Crystal record: Rh5ZnP (P4/mmm)

Rh5ZnP was derived from Pd5ZnP (P4/mmm) by replacing Pd by Rh.

How was it computed?
Structure relaxed by r2SCAN in our DFT code. Also run on that structure: LDA (VASP). Relaxed separately: PBEsol (our DFT code) and the machine-learned potential PET-OMat-S.

Computing times, on virtual CPUs of a shared Intel Xeon server
Method | k-points | One run
r2SCAN (our DFT code) | 10×10×6 | 83 s on 1 CPU
PBEsol (our DFT code) | 10×10×6 | 62 s on 1 CPU
LDA (VASP) | 10×10×6 | not given
r2SCAN+rVV10 (our DFT code) | 10×10×6 | 49 s on 1 CPU
PET-OMat-S | n/a | under 1 s on 1 CPU
PBEsol+DMFT (w2dynamics) | 10×10×6 | not given
One run is the wall time to compute the 7-atom cell from scratch, at fixed geometry with those k-points, plus any analysis of its bands, orbitals and charges, which differs between methods. DMFT's k-points and times are for primitive cells, which can have fewer atoms, and one run covers its bands and all the iterations of its loop.

The formation energy's elemental references include orthorhombic P. The density of states is a broadened average over interpolated bands, and can be 20% or more from the value at the Fermi level itself.

Where are the atoms?
The crystal is tetragonal, P4/mmm (No. 123), with a = 3.897 Å, c = 6.398 Å. Its sites are P 1b (0, 0, 1/2); Zn 1c (1/2, 1/2, 0); Rh 1a (0, 0, 0), 4i (0, 1/2, 0.289).

What does the calculation predict?
Property | r2SCAN | PBEsol | PET-OMat-S | LDA
Formation energy (eV/atom) | −0.349 | −0.310 | −0.304 | n/a
Volume per atom (Å³) | 13.88 | 13.68 | 14.20 | n/a
Bulk modulus (GPa) | 231 | 240 | 198 | n/a
Density of states at E_F (states/eV per atom) | 0.72 | 0.82 | n/a | 0.86
Shear modulus (GPa) | 86 | 89 | 84 | n/a
Debye temperature from elasticity (K) | 398 | 405 | 395 | n/a
Highest phonon at Γ (cm⁻¹) | n/a | 355 | 334 | n/a

It has no band gap in r2SCAN, and the states at the Fermi level are mainly Rh d. Dynamical mean-field theory (PBEsol+DMFT in w2dynamics; U = 4.5 eV and J = 0.67 eV on Rh d; a static U of 2 eV on P p) describes the paramagnet at 600 K. Such results depend on U and J, and some true Mott insulators stay metals. The paramagnet is a Fermi liquid. It has a mass enhancement of 1.2 and no large unscreened d moment.

What is known of its stability?
At 0 K, PBEsol finds no imaginary vibration at the zone centre.